Trigonal SrCaAu2In2 from first principles

SrCaAu2In2 was built from SrCaAu2Sn2 (P-3m1) by replacing Sn by In.

Method
VASP relaxed the cell in r2SCAN, with PBE PAW potentials (Ca_sv, Sr_sv, In_d, Au), a 450 eV cutoff, Gaussian smearing of 0.1 eV. That geometry also served for the hybrid HSE06 (VASP). A copy was also relaxed with PBEsol (GPAW) and the machine-learned potential PET-OMat-S.

Computing times, on virtual CPUs of a shared AMD EPYC server
Method | k-points | One run
r2SCAN (VASP) | 8×8×5 | not given
PBEsol (GPAW) | 8×8×5 | 2.4 min on 2 CPUs
OFR2 (VASP) | 8×8×5 | not given
HSE06 (VASP) | 8×8×4 | not given
PET-OMat-S | n/a | under 1 s on 1 CPU
One run is the wall time to compute the 6-atom cell from scratch, at fixed geometry with those k-points, plus any analysis of its bands, orbitals and charges, which differs between methods. HSE06 (VASP) takes its exact exchange from every second k-point along each axis.

HSE06 tends to make a metal's bands too wide and its moments too large, so a GGA is often nearer to measurement. The density of states is a broadened average over interpolated bands, and can be 20% or more from the value at the Fermi level itself.

Properties
Formation energy (eV/atom): r2SCAN gives −0.727, PBEsol gives −0.661, PET-OMat-S gives −0.656
Volume per atom (Å³): r2SCAN gives 25.76, PBEsol gives 24.80, PET-OMat-S gives 26.20
Bulk modulus (GPa): PET-OMat-S gives 43
Density of states at E_F (states/eV per atom): r2SCAN gives 0.53, HSE06 gives 0.39, PBEsol gives 0.55

It has no band gap in r2SCAN, and the states at the Fermi level are mainly In p and Au p. It has none in HSE06 either.

Stability
At 0 K, PET-OMat-S finds a vibration that is very soft or unstable.

Structure
data_SrCaAu2In2
_symmetry_space_group_name_H-M 'P-3m1'
_symmetry_Int_Tables_number 164
_cell_length_a 4.839
_cell_length_b 4.839
_cell_length_c 7.623
_cell_angle_alpha 90
_cell_angle_beta 90
_cell_angle_gamma 120
loop_
_atom_site_label
_atom_site_fract_x
_atom_site_fract_y
_atom_site_fract_z
Ca1 0 0 0.5
Sr1 0 0 0
In1 0.6667 0.3333 0.2862
Au1 0.3333 0.6667 0.2873